Relaxed structures: Zr5Al2C3

One point defect at a time was put into Zr5Al2C3: C vacancy (site 1 of 2); C vacancy (site 2 of 2); Al vacancy. The perfect cell has 30 atoms. Its lattice was held, and the atoms relaxed.

Zr5Al2C3 (C2/m), relaxed in r2SCAN:
{"group": "C2/m", "cell": {"a": 5.767, "b": 3.329, "c": 17.36, "beta": 96.34}, "sites": [["Al", "4i", 0.0965, 0.5, 0.7894], ["C", "2a", 0, 0, 0], ["C", "4i", 0.1393, 0, 0.4179], ["Zr", "2d", 0, 0.5, 0.5], ["Zr", "4i", 0.1911, 0.5, 0.0734], ["Zr", "4i", 0.2168, 0, 0.6508]]}

A neutral C vacancy (site 1 of 2) in Zr5Al2C3 (C2/m), 30-atom cell, relaxed in r2SCAN:
29
Lattice="0 -5.7669 0.0009 -4.9936 -2.8834 0.0005 1.6645 0.9639 -17.2536" pbc="T T T"
C 1.664 0.964 -17.249
Zr -3.329 -5.767 -15.985
Zr -1.667 -2.88 -15.985
Zr 0.002 0.004 -15.986
Al -3.329 -3.876 -13.617
Al -0.028 -3.826 -13.616
Al -1.635 -0.942 -13.616
Zr -3.33 -5.701 -11.272
Zr -1.609 -2.914 -11.273
Zr -0.055 -0.03 -11.273
C -1.665 -4.805 -10.039
C -0.001 -1.921 -10.039
Zr -3.329 -3.918 -8.591
Zr -0.064 -3.806 -8.591
Zr -1.601 -0.923 -8.592
C -3.329 -5.762 -7.228
C -1.662 -2.884 -7.229
C -0.003 0 -7.229
Zr -1.664 -4.805 -5.996
Zr -3.33 -1.921 -6.043
Zr 0 -1.921 -5.997
Al 0.009 -3.851 -3.631
Al -3.337 -3.832 -3.631
Al -1.666 -0.964 -3.632
Zr -1.666 -4.805 -1.264
Zr -3.327 -1.921 -1.257
Zr 0 -1.924 -1.264
C -3.329 -5.766 0.001
C -1.664 -2.884 0.001

A neutral C vacancy (site 1 of 2) in Zr5Al2C3 (C2/m), 30-atom cell, relaxed in PBEsol:
29
Lattice="0 -5.718 0.0008 -4.9517 -2.859 0.0004 1.6506 0.9553 -17.1401" pbc="T T T"
C -1.65 -4.762 -17.137
C 0.001 -1.904 -17.137
C 1.65 0.955 -17.136
Zr -3.301 -5.717 -15.881
Zr -1.652 -2.856 -15.882
Zr 0.002 0.003 -15.881
Al -3.3 -3.837 -13.522
Al -0.023 -3.795 -13.522
Al -1.628 -0.939 -13.521
Zr -3.301 -5.663 -11.19
Zr -1.605 -2.885 -11.189
Zr -0.046 -0.025 -11.19
C -1.651 -4.764 -9.971
C 0 -1.905 -9.972
Zr -3.301 -3.879 -8.539
Zr -0.059 -3.777 -8.539
Zr -1.592 -0.918 -8.539
C -3.301 -5.714 -7.186
C -1.648 -2.86 -7.187
C -0.003 -0.001 -7.187
Zr -1.651 -4.764 -5.967
Zr -3.302 -1.905 -6.007
Zr 0 -1.905 -5.967
Al -3.306 -3.803 -3.61
Al 0.005 -3.819 -3.61
Al -1.651 -0.953 -3.61
Zr -1.652 -4.764 -1.251
Zr 0 -1.907 -1.251
Zr -3.3 -1.905 -1.247

A neutral C vacancy (site 2 of 2) in Zr5Al2C3 (C2/m), 30-atom cell, relaxed in r2SCAN:
{"group": "P-1", "cell": {"a": 5.766, "b": 5.766, "c": 17.361, "alpha": 86.84, "beta": 83.63, "gamma": 60.01}, "sites": [["Al", "2i", 0.07, 0.6627, 0.7893], ["Al", "2i", 0.2682, 0.6621, 0.2107], ["Al", "2i", 0.4091, 0.9997, 0.7893], ["C", "2i", 0.1393, 0.0001, 0.5822], ["C", "2i", 0.194, 0.3333, 0.4181], ["C", "2i", 0.3332, 0.3334, 0], ["C", "2i", 0.4727, 0.3334, 0.5819], ["Zr", "1f", 0.5, 0, 0.5], ["Zr", "2i", 0.025, 0.3458, 0.9256], ["Zr", "2i", 0.1164, 0.3332, 0.6507], ["Zr", "2i", 0.1669, 0.6662, 0.5], ["Zr", "2i", 0.2168, 0.9999, 0.3495], ["Zr", "2i", 0.3208, 0, 0.0742], ["Zr", "2i", 0.3706, 0.6543, 0.9257], ["Zr", "2i", 0.4495, 0.667, 0.6507]]}

A neutral C vacancy (site 2 of 2) in Zr5Al2C3 (C2/m), 30-atom cell, relaxed in PBEsol:
{"group": "P-1", "cell": {"a": 5.718, "b": 5.718, "c": 17.246, "alpha": 83.65, "beta": 86.84, "gamma": 60.0}, "sites": [["Al", "2i", 0.0005, 0.5919, 0.2107], ["Al", "2i", 0.3364, 0.9298, 0.2107], ["Al", "2i", 0.3372, 0.7325, 0.7893], ["C", "2i", 0.0001, 0.1393, 0.5819], ["C", "2i", 0.3333, 0.1939, 0.4184], ["C", "2i", 0.3334, 0.3333, 0], ["C", "2i", 0.3334, 0.4727, 0.5816], ["Zr", "1g", 0, 0.5, 0.5], ["Zr", "2i", 0, 0.3198, 0.074], ["Zr", "2i", 0.0001, 0.7832, 0.6502], ["Zr", "2i", 0.3331, 0.5503, 0.3497], ["Zr", "2i", 0.3333, 0.1165, 0.6504], ["Zr", "2i", 0.3336, 0.8332, 0.5], ["Zr", "2i", 0.3445, 0.6307, 0.0741], ["Zr", "2i", 0.3446, 0.0248, 0.9258]]}

A neutral Al vacancy in Zr5Al2C3 (C2/m), 30-atom cell, relaxed in r2SCAN:
29
Lattice="0 -5.7669 0.0009 -4.9936 -2.8834 0.0005 1.6645 0.9639 -17.2536" pbc="T T T"
C -3.33 -7.679 -17.2
C -1.659 -4.806 -17.2
C -0.005 -1.922 -17.201
Zr -3.329 -5.807 -15.96
Zr -0.037 -5.741 -15.961
Zr -1.627 -2.858 -15.965
Al -0.014 -3.835 -13.612
Al -1.66 -0.975 -13.613
Zr -3.328 -5.802 -11.248
Zr -0.03 -5.748 -11.248
Zr -1.633 -2.864 -11.245
C -3.329 -7.682 -10.084
C -1.659 -4.808 -10.085
C -0.004 -1.924 -10.085
Zr -3.329 -3.843 -8.657
Zr 0.001 -3.843 -8.644
Zr -1.664 -0.96 -8.644
C -3.328 -5.765 -7.233
C -1.665 -2.883 -7.234
C 0.001 0.002 -7.234
Zr -1.665 -4.804 -6.044
Zr -3.329 -1.922 -6.044
Zr 0.001 -1.92 -6.05
Al -3.337 -3.848 -3.622
Al 0 -3.833 -3.623
Al -1.655 -0.965 -3.623
Zr -3.329 -7.688 -1.241
Zr -1.664 -4.805 -1.242
Zr 0 -1.922 -1.206

A neutral Al vacancy in Zr5Al2C3 (C2/m), 30-atom cell, relaxed in PBEsol:
29
Lattice="0 -5.718 0.0008 -4.9517 -2.859 0.0004 1.6506 0.9553 -17.1401" pbc="T T T"
C -3.301 -7.613 -17.091
C -1.644 -4.766 -17.092
C -0.007 -1.907 -17.092
Zr -3.301 -5.747 -15.854
Zr -0.028 -5.699 -15.855
Zr -1.623 -2.84 -15.856
Al -0.006 -3.807 -13.52
Al -1.649 -0.958 -13.52
Zr -3.301 -5.742 -11.171
Zr -0.021 -5.705 -11.171
Zr -1.629 -2.846 -11.17
C -3.301 -7.615 -10.009
C -1.644 -4.768 -10.009
C -0.006 -1.909 -10.01
Zr -3.301 -3.811 -8.599
Zr 0.001 -3.811 -8.59
Zr -1.65 -0.952 -8.59
C -3.3 -5.717 -7.19
C -1.651 -2.858 -7.19
C 0.001 0.001 -7.191
Zr -1.651 -4.763 -6.011
Zr -3.301 -1.905 -6.011
Zr 0.001 -1.904 -6.015
Al -3.303 -3.815 -3.601
Al -0.002 -3.807 -3.602
Al -1.646 -0.952 -3.602
Zr -1.651 -4.765 -1.227
Zr -3.301 -1.905 -1.228
Zr 0 -1.906 -1.201
